Computed properties of Hg2SnSiAs4 (I-4)

The starting structure is a calculated one from the Open Quantum Materials Database.

How was it computed?
Structure relaxed by r2SCAN in our DFT code. Also run on that structure: the hybrid HISS (our DFT code). Relaxed separately: PBEsol (our DFT code) and the machine-learned potential MACE-MPA-0+D3(BJ).

Computing times, on virtual CPUs of a shared AMD EPYC server
Method | k-points | One run
r2SCAN (our DFT code) | 6×6×6 | 2 min on 2 CPUs
r2SCAN (VASP) | 6×6×6 | not given
PBEsol (our DFT code) | 6×6×6 | 78 s on 1 CPU
HSE06 (our DFT code) | 3×3×3 | 1.7 min on 1 CPU
HISS (our DFT code) | 3×3×3 | 1.8 min on 1 CPU
MACE-MPA-0+D3(BJ) | n/a | under 1 s on 1 CPU
One run is the wall time to compute the 8-atom cell from scratch, at fixed geometry with those k-points, plus any analysis of its bands, orbitals and charges, which differs between methods. Semilocal runs correct the energies, forces and stresses of HSE06 (our DFT code) and HISS (our DFT code) for a coarse k-mesh, and a single run's time leaves them out.

Spin-orbit coupling is left out of the properties listed below, though the crystal holds Hg. HISS is a doubly range-separated hybrid on PBE, with exact exchange only at middle range.

Where are the atoms?
data_Hg2SnSiAs4
_symmetry_space_group_name_H-M 'I-4'
_symmetry_Int_Tables_number 82
_cell_length_a 6.023
_cell_length_b 6.023
_cell_length_c 11.576
_cell_angle_alpha 90
_cell_angle_beta 90
_cell_angle_gamma 90
loop_
_atom_site_label
_atom_site_fract_x
_atom_site_fract_y
_atom_site_fract_z
Si1 0.5 0 0.25
As1 0.2698 0.2283 0.3667
Sn1 0 0 0.5
Hg1 0 0 0
Hg2 0 0.5 0.25

Si has 4 As at 2.37 Å; Sn has 4 As at 2.63 Å; Hg has 4 As at 2.64 to 2.67 Å.

What does the calculation predict?
Band gap (eV): r2SCAN gives 0.00, PBEsol gives 0.00, HISS gives 0.23
Formation energy (eV/atom): r2SCAN gives −0.049, PBEsol gives −0.001, MACE-MPA-0+D3(BJ) gives 0.052
Volume per atom (Å³): r2SCAN gives 26.25, PBEsol gives 25.91, MACE-MPA-0+D3(BJ) gives 26.12
Bulk modulus (GPa): PBEsol gives 60
Shear modulus (GPa): PBEsol gives 27
Debye temperature from elasticity (K): PBEsol gives 224

It has no band gap in r2SCAN. It has none in HSE06 either.

What is known of its stability?
At 0 K, PBEsol finds no imaginary vibration at the zone centre, though MACE-MPA-0+D3(BJ) finds a vibration that is very soft or unstable.